Relaxed structures: CdSn3Te4

In CdSn3Te4, one Sn atom in 12 (site 1 of 2) was replaced by Cu or Sb. All runs used one cell of 32 atoms, in which the atoms and the lattice relaxed.

CdSn3Te4 (P4/mmm), relaxed in HSE06:
{"group": "P4/mmm", "cell": {"a": 4.448, "c": 12.534}, "sites": [["Cd", "1a", 0, 0, 0], ["Sn", "1b", 0, 0, 0.5], ["Sn", "2h", 0.5, 0.5, 0.2465], ["Te", "1c", 0.5, 0.5, 0], ["Te", "1d", 0.5, 0.5, 0.5], ["Te", "2g", 0, 0, 0.2445]]}

CdSn3Te4 (P4/mmm), relaxed in HISS:
{"group": "P4/mmm", "cell": {"a": 4.441, "c": 12.501}, "sites": [["Cd", "1a", 0, 0, 0], ["Sn", "1b", 0, 0, 0.5], ["Sn", "2h", 0.5, 0.5, 0.246], ["Te", "1c", 0.5, 0.5, 0], ["Te", "1d", 0.5, 0.5, 0.5], ["Te", "2g", 0, 0, 0.2437]]}

Sb substituting for Sn (site 1 of 2) in CdSn3Te4 (P4/mmm), 1 in 12, relaxed in r2SCAN:
{"group": "I4/mmm", "cell": {"a": 8.896, "c": 25.223}, "sites": [["Cd", "4d", 0, 0.5, 0.25], ["Cd", "4e", 0, 0, 0.2501], ["Sb", "2a", 0, 0, 0], ["Sn", "2b", 0, 0, 0.5], ["Sn", "4c", 0, 0.5, 0], ["Sn", "16m", 0.2497, 0.2497, 0.3725], ["Te", "4e", 0, 0, 0.1257], ["Te", "4e", 0, 0, 0.3735], ["Te", "8f", 0.25, 0.25, 0.25], ["Te", "8g", 0, 0.5, 0.1274], ["Te", "8h", 0.248, 0.248, 0]]}

Sb substituting for Sn (site 1 of 2) in CdSn3Te4 (P4/mmm), 1 in 12, relaxed in PBEsol:
{"group": "I4/mmm", "cell": {"a": 8.782, "c": 24.914}, "sites": [["Cd", "4d", 0, 0.5, 0.25], ["Cd", "4e", 0, 0, 0.2501], ["Sb", "2a", 0, 0, 0], ["Sn", "2b", 0, 0, 0.5], ["Sn", "4c", 0, 0.5, 0], ["Sn", "16m", 0.2497, 0.2497, 0.3727], ["Te", "4e", 0, 0, 0.1257], ["Te", "4e", 0, 0, 0.3736], ["Te", "8f", 0.25, 0.25, 0.25], ["Te", "8g", 0, 0.5, 0.1273], ["Te", "8h", 0.2481, 0.2481, 0]]}

Sb substituting for Sn (site 1 of 2) in CdSn3Te4 (P4/mmm), 1 in 12, relaxed in HSE06:
{"group": "I4/mmm", "cell": {"a": 8.876, "c": 25.183}, "sites": [["Cd", "4d", 0, 0.5, 0.25], ["Cd", "4e", 0, 0, 0.2502], ["Sb", "2a", 0, 0, 0], ["Sn", "2b", 0, 0, 0.5], ["Sn", "4c", 0, 0.5, 0], ["Sn", "16m", 0.2497, 0.2497, 0.3726], ["Te", "4e", 0, 0, 0.1247], ["Te", "4e", 0, 0, 0.3739], ["Te", "8f", 0.25, 0.25, 0.25], ["Te", "8g", 0, 0.5, 0.1273], ["Te", "8h", 0.2471, 0.2471, 0]]}

Sb substituting for Sn (site 1 of 2) in CdSn3Te4 (P4/mmm), 1 in 12, relaxed in HISS:
{"group": "I4/mmm", "cell": {"a": 8.86, "c": 25.113}, "sites": [["Cd", "4d", 0, 0.5, 0.25], ["Cd", "4e", 0, 0, 0.2502], ["Sb", "2a", 0, 0, 0], ["Sn", "2b", 0, 0, 0.5], ["Sn", "4c", 0, 0.5, 0], ["Sn", "16m", 0.2497, 0.2497, 0.3724], ["Te", "4e", 0, 0, 0.1251], ["Te", "4e", 0, 0, 0.3735], ["Te", "8f", 0.25, 0.25, 0.25], ["Te", "8g", 0, 0.5, 0.1276], ["Te", "8h", 0.2471, 0.2471, 0]]}
